Crystal record: Zr6PtSe2 (P-62m)

This crystal was modelled from Zr6IrTe2 (P-62m) by replacing Te by Se, then replacing Ir by Pt.

Method
The geometry is from r2SCAN (VASP, 450 eV cutoff) under symmetry constraints. Single-point runs followed with LDA (GPAW). Values from PBEsol (VASP) and the machine-learned potential SevenNet-l3i5 follow a separate relaxation.

Computing times, on virtual CPUs of a shared Intel Xeon server
Method | k-points | One run
r2SCAN (VASP) | 5×5×9 | not given
r2SCAN (GPAW) | 5×5×9 | 13 min on 8 CPUs
PBEsol (VASP) | 5×5×9 | not given
LDA (GPAW) | 5×5×9 | 4.5 min on 2 CPUs
r2SCAN+rVV10 (VASP) | 5×5×9 | not given
SevenNet-l3i5 | n/a | under 1 s on 1 CPU
One run is the wall time to compute the 9-atom cell from scratch, at fixed geometry with those k-points, plus any analysis of its bands, orbitals and charges, which differs between methods.

The density of states is a broadened average over interpolated bands, and can be 20% or more from the value at the Fermi level itself.

Properties
Method | Formation energy (eV/atom) | Volume per atom (Å³) | Bulk modulus (GPa) | Density of states at E_F (states/eV per atom)
r2SCAN | −0.941 | 20.19 | n/a | 0.45
PBEsol | −0.904 | 19.57 | n/a | 0.50
SevenNet-l3i5 | −0.857 | 20.35 | 122 | n/a
LDA | n/a | n/a | n/a | 0.53

It has no band gap in r2SCAN, and the states at the Fermi level are mainly Zr d.

Stability
At 0 K, SevenNet-l3i5 finds no imaginary vibration in a supercell of 18 atoms.

Structure
The crystal is hexagonal (P-62m). Its primitive cell in extended XYZ format, in Å:
9
Lattice="3.7622 -6.5164 0 3.7622 6.5164 0 0 0 3.7052" pbc="T T T"
Zr 1.563 -2.707 0
Zr 4.399 0 0
Zr 1.563 2.707 0
Zr 2.796 -4.842 1.853
Zr 1.933 0 1.853
Zr 2.796 4.842 1.853
Se 3.762 2.172 1.853
Se 3.762 -2.172 1.853
Pt 0 0 0